Crystal record: FeTaP2 (Pnma)

The starting structure is that of NiTaP2 (Pnma), with Ni replaced by Fe.

Method
VASP relaxed the atoms and the lattice in PBE, with PBE PAW potentials (P, Fe_pv, Ta_pv), a 520 eV cutoff, Gaussian smearing of 0.1 eV and 5×8×2 k-points along the computed cell's own vectors. The spins are collinear and spin–orbit coupling is left out, so no moment has an orbital part. An atom's moment is the part within a sphere round it, so the atoms' moments needn't add up to the cell's.

Computing times, on virtual CPUs of a shared server
Method | k-points | Work | Runs | Total CPU time
PBE (VASP) | 5×8×2 | 1 cell of 16 atoms, relaxed | 5 | 2 h
A total includes any relaxation, mostly from another method's geometry, and further runs for band edges, spin states, other properties or references, whose cells and meshes can differ.

The PBE formation energy is against the pure elements, each relaxed by the same method, and has no fitted corrections. In a test on known compounds, such values lay typically 0.05 eV per atom from measured enthalpies, and over 0.18 in one case of ten. It doesn't show whether the crystal is stable against other compounds.

Results
Net spin moment of the 16-atom cell: PBE gives 0.13 μB
Formation energy: PBE gives −0.696 eV/atom
Volume: PBE gives 13.69 Å³ per atom

In PBE the state given has no atom with a moment of 0.1 μB or more, and no gap or one of under 0.1 eV. Its spins started with sizes of 3 μB on Fe. The crystal was first relaxed from a start with parallel spins, and two other patterns of signs were then tried at that geometry. Both ended with much the same moments as the first. An order that wasn't tried may lie lower. The relaxation kept the symmetry of the atoms and their starting spins. Any distortions of under 0.02 Å were then averaged out.

Structure
The crystal is orthorhombic, Pnma (No. 62), with a = 5.347 Å, b = 3.384 Å, c = 12.105 Å. These and the sites are of the conventional cell, and the computed one has 16 atoms.

Element | Site | Position | Spin moment in PBE (μB)
P | 4c | 0.1391, 1/4, 0.6869 | 0.00
P | 4c | 0.2155, 1/4, 0.9589 | 0.00
Fe | 4c | 0.0050, 1/4, 0.4119 | 0.03
Ta | 4c | 0.0059, 1/4, 0.1708 | 0.00